Tetragonal Li2CuNi5 from first principles

This crystal was built from PdCu3 (Pm-3m) by replacing Pd by Li, then replacing 83.3% of the Cu by Ni in an ordered pattern.

Method
Structure relaxed by r2SCAN in our DFT code. Also run on that structure: PBEsol+SOC (VASP). Relaxed separately: the hybrid HSE06 (our DFT code) and PBEsol (our DFT code).

Computing times, on virtual CPUs of a shared AMD EPYC server
Method | k-points | One run
r2SCAN (our DFT code) | 10×10×10 | 2.5 min on 1 CPU
PBEsol (our DFT code) | 10×10×10 | 91 s on 1 CPU
PBEsol+SOC (VASP) | 10×10×10 | not given
r2SCAN (our DFT code, second run) | 10×10×10 | 2 min on 1 CPU
HSE06 (our DFT code) | 8×8×8 | 1.7 min on 16 CPUs
PBEsol+DMFT (w2dynamics) | 10×10×10 | not given
One run is the wall time to compute the 8-atom cell from scratch, at fixed geometry with those k-points, plus any analysis of its bands, orbitals and charges, which differs between methods. DMFT's k-points and times are for primitive cells, which can have fewer atoms, and one run covers its bands and all the iterations of its loop.

r2SCAN tends to overstate a metal's moments. HSE06 tends to make a metal's bands too wide and its moments too large, so a GGA is often nearer to measurement. The density of states is a broadened average over interpolated bands, and can be 20% or more from the value at the Fermi level itself. The spins were started parallel, and another order may lie lower.

Properties
Property | Method and value
Formation energy (eV/atom) | r2SCAN gives 0.080, PBEsol gives 0.060
Spin moment per atom (μB) | r2SCAN gives 0.33, HSE06 gives 0.51, PBEsol gives 0.17, PBEsol+SOC gives 0.20
Volume per atom (Å³) | r2SCAN gives 10.67, PBEsol gives 10.50
Bulk modulus (GPa) | PBEsol gives 143
Density of states within 0.4 eV of E_F (states/eV per atom) | r2SCAN gives 0.81, HSE06 gives 0.18, PBEsol gives 1.25, PBEsol+SOC gives 1.28
Shear modulus (GPa) | PBEsol gives 58
Debye temperature from elasticity (K) | PBEsol gives 428

It has no band gap in r2SCAN, and the states at the Fermi level are mainly Ni d. It has none in HSE06 either. Dynamical mean-field theory (PBEsol+DMFT in w2dynamics; U = 8.5 eV and J = 0.93 eV on Ni d) describes the paramagnet at 600 K. Such results depend on U and J. The paramagnet is a Fermi liquid. It has a mass enhancement of 2.2 and no large unscreened d moment.

Stability
At 0 K, r2SCAN finds no imaginary vibration at the zone centre. In r2SCAN it is unstable against its elements.

Structure
Tetragonal, I4/mmm (No. 139), with a = 4.913 Å, c = 7.070 Å
Ni 8f (1/4, 1/4, 1/4), 2a (0, 0, 0)
Cu 2b (0, 0, 1/2)
Li 4c (0, 1/2, 0)